Relaxed structures: Ga3Al2BN6

In Ga3Al2BN6, every Ga atom was replaced by Sc or In. Each began in the structure of Ga3Al2BN6, and the atoms and the lattice relaxed within its symmetry.

Ga3Al2BN6 (Cm), unstable to distortion according to a learned potential, relaxed in LDA (VASP):
{"group": "Cm", "cell": {"a": 11.153, "b": 3.032, "c": 7.278, "beta": 105.39}, "sites": [["Al", "2a", 0.0613, 0, 0.6049], ["Al", "2a", 0.439, 0, 0.8758], ["B", "2a", 0.2796, 0.5, 0.5689], ["Ga", "2a", 0.1131, 0, 0.2271], ["Ga", "2a", 0.224, 0.5, 0.9378], ["Ga", "2a", 0.384, 0, 0.2895], ["N", "2a", 0.093, 0.5, 0.059], ["N", "2a", 0.166, 0.5, 0.6646], ["N", "2a", 0.2647, 0, 0.4399], ["N", "2a", 0.3234, 0, 0.0176], ["N", "2a", 0.4166, 0.5, 0.7135], ["N", "2a", 0.4853, 0.5, 0.3514]]}

Ga3Al2BN6 (Cm), unstable to distortion according to a learned potential, relaxed in revTPSS (VASP):
{"group": "Cm", "cell": {"a": 11.258, "b": 3.065, "c": 7.362, "beta": 105.38}, "sites": [["Al", "2a", 0.0615, 0, 0.6046], ["Al", "2a", 0.4388, 0, 0.8753], ["B", "2a", 0.2798, 0.5, 0.57], ["Ga", "2a", 0.1134, 0, 0.2269], ["Ga", "2a", 0.2237, 0.5, 0.9375], ["Ga", "2a", 0.3838, 0, 0.2893], ["N", "2a", 0.092, 0.5, 0.0579], ["N", "2a", 0.1654, 0.5, 0.6638], ["N", "2a", 0.2648, 0, 0.4409], ["N", "2a", 0.3241, 0, 0.017], ["N", "2a", 0.4169, 0.5, 0.7142], ["N", "2a", 0.4858, 0.5, 0.3527]]}

In3Al2BN6 (Cm), unstable to distortion according to a learned potential, relaxed in PBEsol (Quantum ESPRESSO):
{"group": "Cm", "cell": {"a": 11.843, "b": 3.208, "c": 7.858, "beta": 105.82}, "sites": [["Al", "2a", 0.0662, 0, 0.6035], ["Al", "2a", 0.4382, 0, 0.8655], ["B", "2a", 0.2795, 0.5, 0.5784], ["In", "2a", 0.1102, 0, 0.2255], ["In", "2a", 0.2256, 0.5, 0.9294], ["In", "2a", 0.3791, 0, 0.2965], ["N", "2a", 0.0841, 0.5, 0.0399], ["N", "2a", 0.1634, 0.5, 0.6502], ["N", "2a", 0.2636, 0, 0.4617], ["N", "2a", 0.3379, 0, 0.0141], ["N", "2a", 0.4124, 0.5, 0.7141], ["N", "2a", 0.4899, 0.5, 0.3711]]}

In3Al2BN6 (Cm), unstable to distortion according to a learned potential, relaxed in LDA (VASP):
{"group": "Cm", "cell": {"a": 11.766, "b": 3.185, "c": 7.818, "beta": 105.82}, "sites": [["Al", "2a", 0.0653, 0, 0.6041], ["Al", "2a", 0.4385, 0, 0.8656], ["B", "2a", 0.2794, 0.5, 0.5779], ["In", "2a", 0.1103, 0, 0.2262], ["In", "2a", 0.2253, 0.5, 0.9289], ["In", "2a", 0.3787, 0, 0.2955], ["N", "2a", 0.0843, 0.5, 0.0403], ["N", "2a", 0.1632, 0.5, 0.65], ["N", "2a", 0.2639, 0, 0.4622], ["N", "2a", 0.3382, 0, 0.0136], ["N", "2a", 0.413, 0.5, 0.7141], ["N", "2a", 0.4898, 0.5, 0.3715]]}

In3Al2BN6 (Cm), unstable to distortion according to a learned potential, relaxed in revTPSS (VASP):
{"group": "Cm", "cell": {"a": 11.924, "b": 3.224, "c": 7.932, "beta": 105.95}, "sites": [["Al", "2a", 0.0683, 0, 0.6026], ["Al", "2a", 0.4378, 0, 0.8637], ["B", "2a", 0.2799, 0.5, 0.5802], ["In", "2a", 0.1091, 0, 0.2244], ["In", "2a", 0.2262, 0.5, 0.9297], ["In", "2a", 0.3775, 0, 0.297], ["N", "2a", 0.0829, 0.5, 0.0366], ["N", "2a", 0.1633, 0.5, 0.6495], ["N", "2a", 0.2626, 0, 0.4638], ["N", "2a", 0.3406, 0, 0.0144], ["N", "2a", 0.4116, 0.5, 0.7147], ["N", "2a", 0.4902, 0.5, 0.3733]]}

In3Al2BN6 (Cm), held on the lattice of Ga3Al2BN6, relaxed in PBEsol (Quantum ESPRESSO):
{"group": "Cm", "cell": {"a": 11.233, "b": 3.056, "c": 7.334, "beta": 105.38}, "sites": [["Al", "2a", 0.0613, 0, 0.6137], ["Al", "2a", 0.4443, 0, 0.8572], ["B", "2a", 0.2727, 0.5, 0.5726], ["In", "2a", 0.1055, 0, 0.2209], ["In", "2a", 0.2372, 0.5, 0.9311], ["In", "2a", 0.3731, 0, 0.3019], ["N", "2a", 0.0905, 0.5, 0.0334], ["N", "2a", 0.1578, 0.5, 0.6516], ["N", "2a", 0.2561, 0, 0.467], ["N", "2a", 0.3517, 0, 0.02], ["N", "2a", 0.4129, 0.5, 0.707], ["N", "2a", 0.4869, 0.5, 0.3736]]}
